Relaxed structures: SnSSe

Biaxial strain was applied to a sheet of SnSSe in its plane. Positive strain is tensile. Only the atoms relaxed in the strained cells.

A sheet of SnSSe, -1.6% biaxial strain in its plane, relaxed in PBEsol (GPAW):
3
Lattice="3.6604 0 0 -1.8302 3.17 0 0 0 16.0715" pbc="T T F"
Se 0 0 6.484
Sn 1.83 1.057 8.112
S 0 2.113 9.586

A sheet of SnSSe, -0.8% biaxial strain in its plane, relaxed in PBEsol (GPAW):
3
Lattice="3.6902 0 0 -1.8451 3.1958 0 0 0 16.0715" pbc="T T F"
Se 0 0 6.495
Sn 1.845 1.065 8.112
S 0 2.131 9.576

A sheet of SnSSe, +0.8% biaxial strain in its plane, relaxed in PBEsol (GPAW):
3
Lattice="3.7497 0 0 -1.8748 3.2473 0 0 0 16.0715" pbc="T T F"
Se 0 0 6.515
Sn 1.875 1.082 8.112
S 0 2.165 9.555

A sheet of SnSSe, +1.6% biaxial strain in its plane, relaxed in PBEsol (GPAW):
3
Lattice="3.7794 0 0 -1.8897 3.2731 0 0 0 16.0715" pbc="T T F"
Se 0 0 6.526
Sn 1.89 1.091 8.111
S 0 2.182 9.545
